Relaxed structures: LaAuZn2Si

A uniaxial stress strained LaAuZn2Si along [100]. Positive strain is tensile. Indices refer to the conventional cell of the ordered crystal (Imm2). On the tetragonal axes of the simpler crystal in which Zn and Au aren't told apart, [100] is of the type <100>. The atoms and the rest of the lattice relaxed, so that the only stress is the imposed one.

LaAuZn2Si (Imm2), relaxed in PBEsol (GPAW):
{"group": "Imm2", "cell": {"a": 4.226, "b": 4.251, "c": 10.514}, "sites": [["Au", "2b", 0, 0.5, 0.7425], ["La", "2a", 0, 0, 0.9994], ["Si", "2a", 0, 0, 0.6134], ["Zn", "2a", 0, 0, 0.3848], ["Zn", "2b", 0, 0.5, 0.2491]]}

LaAuZn2Si (Imm2), -2.4% uniaxial strain along [100], relaxed in r2SCAN (VASP):
{"group": "Imm2", "cell": {"a": 4.163, "b": 4.292, "c": 10.724}, "sites": [["Au", "2b", 0, 0.5, 0.7408], ["La", "2a", 0, 0, 0.999], ["Si", "2a", 0, 0, 0.6134], ["Zn", "2a", 0, 0, 0.3862], ["Zn", "2b", 0, 0.5, 0.2499]]}

LaAuZn2Si (Imm2), -2.4% uniaxial strain along [100], relaxed in PBEsol (GPAW):
{"group": "Imm2", "cell": {"a": 4.125, "b": 4.241, "c": 10.7}, "sites": [["Au", "2b", 0, 0.5, 0.7414], ["La", "2a", 0, 0, 0], ["Si", "2a", 0, 0, 0.6119], ["Zn", "2a", 0, 0, 0.3865], ["Zn", "2b", 0, 0.5, 0.2495]]}

LaAuZn2Si (Imm2), -1.2% uniaxial strain along [100], relaxed in r2SCAN (VASP):
{"group": "Imm2", "cell": {"a": 4.215, "b": 4.297, "c": 10.63}, "sites": [["Au", "2b", 0, 0.5, 0.7412], ["La", "2a", 0, 0, 0.9987], ["Si", "2a", 0, 0, 0.6142], ["Zn", "2a", 0, 0, 0.3854], ["Zn", "2b", 0, 0.5, 0.2498]]}

LaAuZn2Si (Imm2), -1.2% uniaxial strain along [100], relaxed in PBEsol (GPAW):
{"group": "Imm2", "cell": {"a": 4.175, "b": 4.246, "c": 10.609}, "sites": [["Au", "2b", 0, 0.5, 0.7419], ["La", "2a", 0, 0, 0.9996], ["Si", "2a", 0, 0, 0.6127], ["Zn", "2a", 0, 0, 0.3858], ["Zn", "2b", 0, 0.5, 0.2493]]}

LaAuZn2Si (Imm2), +1.2% uniaxial strain along [100], relaxed in r2SCAN (VASP):
{"group": "Imm2", "cell": {"a": 4.296, "b": 4.317, "c": 10.481}, "sites": [["Au", "2b", 0, 0.5, 0.7573], ["La", "2a", 0, 0, 0.0017], ["Si", "2a", 0, 0, 0.3845], ["Zn", "2a", 0, 0, 0.616], ["Zn", "2b", 0, 0.5, 0.2511]]}

LaAuZn2Si (Imm2), +1.2% uniaxial strain along [100], relaxed in PBEsol (GPAW):
{"group": "Imm2", "cell": {"a": 4.25, "b": 4.277, "c": 10.443}, "sites": [["Au", "2b", 0, 0.5, 0.7567], ["La", "2a", 0, 0, 0.0006], ["Si", "2a", 0, 0, 0.3861], ["Zn", "2a", 0, 0, 0.6159], ["Zn", "2b", 0, 0.5, 0.2514]]}

LaAuZn2Si (Imm2), +2.4% uniaxial strain along [100], relaxed in r2SCAN (VASP):
{"group": "Imm2", "cell": {"a": 4.294, "b": 4.368, "c": 10.418}, "sites": [["Au", "2b", 0, 0.5, 0.7566], ["La", "2a", 0, 0, 0.0018], ["Si", "2a", 0, 0, 0.3841], ["Zn", "2a", 0, 0, 0.6167], ["Zn", "2b", 0, 0.5, 0.2515]]}

LaAuZn2Si (Imm2), +2.4% uniaxial strain along [100], relaxed in PBEsol (GPAW):
{"group": "Imm2", "cell": {"a": 4.248, "b": 4.327, "c": 10.376}, "sites": [["Au", "2b", 0, 0.5, 0.7558], ["La", "2a", 0, 0, 0.0008], ["Si", "2a", 0, 0, 0.3856], ["Zn", "2a", 0, 0, 0.6167], ["Zn", "2b", 0, 0.5, 0.2519]]}

LaAuZn2Si (Imm2), +2.4% uniaxial strain along [100], other dimensions held, relaxed in r2SCAN (VASP):
{"group": "Imm2", "cell": {"a": 4.299, "b": 4.368, "c": 10.548}, "sites": [["Au", "2b", 0, 0.5, 0.7568], ["La", "2a", 0, 0, 0.0016], ["Si", "2a", 0, 0, 0.3846], ["Zn", "2a", 0, 0, 0.6165], ["Zn", "2b", 0, 0.5, 0.2512]]}

LaAuZn2Si (Imm2), +2.4% uniaxial strain along [100], other dimensions held, relaxed in PBEsol (GPAW):
{"group": "Imm2", "cell": {"a": 4.251, "b": 4.327, "c": 10.516}, "sites": [["Au", "2b", 0, 0.5, 0.7559], ["La", "2a", 0, 0, 0.0005], ["Si", "2a", 0, 0, 0.3861], ["Zn", "2a", 0, 0, 0.6163], ["Zn", "2b", 0, 0.5, 0.252]]}
